Relaxed structures: CsLiH4SO5

Biaxial strain was applied to CsLiH4SO5 in the (001) plane. Positive strain is tensile. The atoms and the rest of the lattice relaxed, so that the only stress is the imposed one.

CsLiH4SO5 (Cm), relaxed in PBE (VASP):
{"group": "Cm", "cell": {"a": 12.142, "b": 5.749, "c": 4.792, "beta": 107.86}, "sites": [["Cs", "2a", 0.4992, 0.5, 0.9984], ["H", "2a", 0.039, 0.5, 0.4281], ["H", "2a", 0.0405, 0.5, 0.766], ["H", "4b", 0.2391, 0.1344, 0.7875], ["Li", "2a", 0.3216, 0, 0.3753], ["O", "2a", 0.1034, 0.5, 0.1445], ["O", "2a", 0.228, 0, 0.6507], ["O", "2a", 0.4891, 0, 0.5589], ["O", "4b", 0.2772, 0.2854, 0.1293], ["S", "2a", 0.2376, 0.5, 0.2682]]}

CsLiH4SO5 (Cm), -3% biaxial strain in the (001) plane, relaxed in PBE (VASP):
{"group": "Cm", "cell": {"a": 11.778, "b": 5.576, "c": 4.908, "beta": 106.66}, "sites": [["Cs", "2a", 0.4965, 0.5, 0.9714], ["H", "2a", 0.0407, 0.5, 0.4355], ["H", "2a", 0.0424, 0.5, 0.7674], ["H", "4b", 0.2398, 0.1373, 0.7891], ["Li", "2a", 0.3215, 0, 0.3798], ["O", "2a", 0.0996, 0.5, 0.1461], ["O", "2a", 0.2274, 0, 0.6544], ["O", "2a", 0.4906, 0, 0.5682], ["O", "4b", 0.2781, 0.2797, 0.1288], ["S", "2a", 0.2365, 0.5, 0.2651]]}

CsLiH4SO5 (Cm), -1.5% biaxial strain in the (001) plane, relaxed in PBE (VASP):
{"group": "Cm", "cell": {"a": 11.96, "b": 5.663, "c": 4.843, "beta": 107.27}, "sites": [["Cs", "2a", 0.498, 0.5, 0.9839], ["H", "2a", 0.0398, 0.5, 0.4324], ["H", "2a", 0.0415, 0.5, 0.7677], ["H", "4b", 0.2391, 0.1358, 0.7878], ["Li", "2a", 0.3216, 0, 0.3775], ["O", "2a", 0.1018, 0.5, 0.1459], ["O", "2a", 0.2272, 0, 0.6518], ["O", "2a", 0.4898, 0, 0.5643], ["O", "4b", 0.2778, 0.2826, 0.1289], ["S", "2a", 0.2373, 0.5, 0.2669]]}

CsLiH4SO5 (Cm), +1.5% biaxial strain in the (001) plane, relaxed in PBE (VASP):
{"group": "Cm", "cell": {"a": 12.324, "b": 5.835, "c": 4.749, "beta": 108.54}, "sites": [["Cs", "2a", 0.4995, 0.5, 0.0121], ["H", "2a", 0.038, 0.5, 0.4225], ["H", "2a", 0.0398, 0.5, 0.7628], ["H", "4b", 0.2395, 0.133, 0.7883], ["Li", "2a", 0.3215, 0, 0.3737], ["O", "2a", 0.1047, 0.5, 0.1425], ["O", "2a", 0.2295, 0, 0.651], ["O", "2a", 0.4884, 0, 0.5522], ["O", "4b", 0.2765, 0.2881, 0.1303], ["S", "2a", 0.2376, 0.5, 0.2696]]}

CsLiH4SO5 (Cm), +3% biaxial strain in the (001) plane, relaxed in PBE (VASP):
{"group": "Cm", "cell": {"a": 12.506, "b": 5.921, "c": 4.711, "beta": 109.25}, "sites": [["Cs", "2a", 0.4991, 0.5, 0.0253], ["H", "2a", 0.0369, 0.5, 0.4146], ["H", "2a", 0.0391, 0.5, 0.7574], ["H", "4b", 0.2404, 0.1317, 0.7907], ["Li", "2a", 0.3215, 0, 0.3729], ["O", "2a", 0.1055, 0.5, 0.139], ["O", "2a", 0.2318, 0, 0.6535], ["O", "2a", 0.4878, 0, 0.5436], ["O", "4b", 0.2757, 0.2907, 0.1324], ["S", "2a", 0.2371, 0.5, 0.2711]]}

CsLiH4SO5 (Cm), +3% biaxial strain in the (001) plane, other dimensions held, relaxed in PBE (VASP):
{"group": "Cm", "cell": {"a": 12.506, "b": 5.921, "c": 4.806, "beta": 108.36}, "sites": [["Cs", "2a", 0.4995, 0.5, 0.0306], ["H", "2a", 0.0363, 0.5, 0.4127], ["H", "2a", 0.0386, 0.5, 0.7488], ["H", "4b", 0.2425, 0.1314, 0.7951], ["Li", "2a", 0.3211, 0, 0.3744], ["O", "2a", 0.1036, 0.5, 0.1302], ["O", "2a", 0.2346, 0, 0.6611], ["O", "2a", 0.4877, 0, 0.5416], ["O", "4b", 0.2752, 0.2903, 0.1342], ["S", "2a", 0.2343, 0.5, 0.2658]]}
